Relaxed structures: La2Pd3AgP4

One point defect at a time was put into La2Pd3AgP4: Pd vacancy (4-fold site); Pd-on-Ag antisite. The perfect cell has 40 atoms. Its lattice was held, and the atoms relaxed.

La2Pd3AgP4 (P-4m2), relaxed in PBEsol:
{"group": "P-4m2", "cell": {"a": 4.309, "c": 9.601}, "sites": [["Ag", "1b", 0.5, 0.5, 0], ["La", "2g", 0, 0.5, 0.2584], ["P", "1c", 0.5, 0.5, 0.5], ["P", "1d", 0, 0, 0.5], ["P", "2g", 0, 0.5, 0.8605], ["Pd", "1a", 0, 0, 0], ["Pd", "2g", 0, 0.5, 0.6105]]}

La2Pd3AgP4 (P-4m2), relaxed in r2SCAN+SOC:
{"group": "P-4m2", "cell": {"a": 4.366, "c": 9.69}, "sites": [["Ag", "1b", 0.5, 0.5, 0], ["La", "2g", 0, 0.5, 0.2583], ["P", "1c", 0.5, 0.5, 0.5], ["P", "1d", 0, 0, 0.5], ["P", "2g", 0, 0.5, 0.859], ["Pd", "1a", 0, 0, 0], ["Pd", "2g", 0, 0.5, 0.6079]]}

A neutral Pd vacancy (4-fold site) in La2Pd3AgP4 (P-4m2), 40-atom cell, relaxed in r2SCAN:
{"group": "I-4m2", "cell": {"a": 8.732, "c": 19.387}, "sites": [["Ag", "8g", 0.2449, 0.2449, 0], ["La", "8i", 0, 0.2448, 0.1283], ["La", "8i", 0, 0.2517, 0.6284], ["P", "2c", 0, 0.5, 0.25], ["P", "2d", 0, 0.5, 0.75], ["P", "4e", 0, 0, 0.2514], ["P", "8h", 0.2491, 0.2509, 0.25], ["P", "8i", 0, 0.2494, 0.4303], ["P", "8i", 0, 0.2545, 0.9276], ["Pd", "2b", 0, 0, 0.5], ["Pd", "4f", 0, 0.5, 0.0026], ["Pd", "8i", 0, 0.2508, 0.8023], ["Pd", "8i", 0, 0.2512, 0.3048]]}

A neutral Pd vacancy (4-fold site) in La2Pd3AgP4 (P-4m2), 40-atom cell, relaxed in PBEsol:
{"group": "I-4m2", "cell": {"a": 8.619, "c": 19.203}, "sites": [["Ag", "8g", 0.2457, 0.2457, 0], ["La", "8i", 0, 0.2451, 0.1282], ["La", "8i", 0, 0.2511, 0.6287], ["P", "2c", 0, 0.5, 0.25], ["P", "2d", 0, 0.5, 0.75], ["P", "4e", 0, 0, 0.2512], ["P", "8h", 0.2492, 0.2507, 0.25], ["P", "8i", 0, 0.2496, 0.431], ["P", "8i", 0, 0.2536, 0.9288], ["Pd", "2b", 0, 0, 0.5], ["Pd", "4f", 0, 0.5, 0.0015], ["Pd", "8i", 0, 0.2509, 0.8039], ["Pd", "8i", 0, 0.2511, 0.3059]]}

A neutral Pd vacancy (4-fold site) in La2Pd3AgP4 (P-4m2), 40-atom cell, relaxed in r2SCAN+SOC:
{"group": "I-4m2", "cell": {"a": 8.732, "c": 19.38}, "sites": [["Ag", "8g", 0.2449, 0.2449, 0], ["La", "8i", 0, 0.2447, 0.1283], ["La", "8i", 0, 0.2517, 0.6284], ["P", "2c", 0, 0.5, 0.25], ["P", "2d", 0, 0.5, 0.75], ["P", "4e", 0, 0, 0.2515], ["P", "8h", 0.2491, 0.2509, 0.25], ["P", "8i", 0, 0.2494, 0.4304], ["P", "8i", 0, 0.2544, 0.9276], ["Pd", "2b", 0, 0, 0.5], ["Pd", "4f", 0, 0.5, 0.0026], ["Pd", "8i", 0, 0.2508, 0.8023], ["Pd", "8i", 0, 0.2513, 0.3048]]}

A neutral Pd-on-Ag antisite in La2Pd3AgP4 (P-4m2), 40-atom cell, relaxed in r2SCAN:
{"group": "I-4m2", "cell": {"a": 8.732, "c": 19.387}, "sites": [["Ag", "2b", 0, 0, 0.5], ["Ag", "4f", 0, 0.5, 0.002], ["La", "8i", 0, 0.2491, 0.3704], ["La", "8i", 0, 0.2495, 0.8721], ["P", "2c", 0, 0.5, 0.25], ["P", "2d", 0, 0.5, 0.75], ["P", "4e", 0, 0, 0.249], ["P", "8h", 0.2495, 0.2505, 0.25], ["P", "8i", 0, 0.2426, 0.0683], ["P", "8i", 0, 0.2504, 0.5707], ["Pd", "2a", 0, 0, 0], ["Pd", "8g", 0.249, 0.249, 0], ["Pd", "8i", 0, 0.2498, 0.6965], ["Pd", "8i", 0, 0.2503, 0.1945]]}

A neutral Pd-on-Ag antisite in La2Pd3AgP4 (P-4m2), 40-atom cell, relaxed in PBEsol:
{"group": "I-4m2", "cell": {"a": 8.619, "c": 19.203}, "sites": [["Ag", "2b", 0, 0, 0.5], ["Ag", "4f", 0, 0.5, 0.0018], ["La", "8i", 0, 0.2496, 0.3705], ["La", "8i", 0, 0.2496, 0.8719], ["P", "2c", 0, 0.5, 0.25], ["P", "2d", 0, 0.5, 0.75], ["P", "4e", 0, 0, 0.2492], ["P", "8h", 0.2495, 0.2505, 0.25], ["P", "8i", 0, 0.2429, 0.0679], ["P", "8i", 0, 0.2505, 0.5699], ["Pd", "2a", 0, 0, 0], ["Pd", "8g", 0.2494, 0.2494, 0], ["Pd", "8i", 0, 0.2498, 0.695], ["Pd", "8i", 0, 0.2502, 0.1935]]}

A neutral Pd-on-Ag antisite in La2Pd3AgP4 (P-4m2), 40-atom cell, relaxed in r2SCAN+SOC:
{"group": "I-4m2", "cell": {"a": 8.732, "c": 19.38}, "sites": [["Ag", "2b", 0, 0, 0.5], ["Ag", "4f", 0, 0.5, 0.002], ["La", "8i", 0, 0.2491, 0.3704], ["La", "8i", 0, 0.2495, 0.8721], ["P", "2c", 0, 0.5, 0.25], ["P", "2d", 0, 0.5, 0.75], ["P", "4e", 0, 0, 0.249], ["P", "8h", 0.2495, 0.2505, 0.25], ["P", "8i", 0, 0.2427, 0.0683], ["P", "8i", 0, 0.2504, 0.5707], ["Pd", "2a", 0, 0, 0], ["Pd", "8g", 0.2489, 0.2489, 0], ["Pd", "8i", 0, 0.2498, 0.6965], ["Pd", "8i", 0, 0.2503, 0.1945]]}
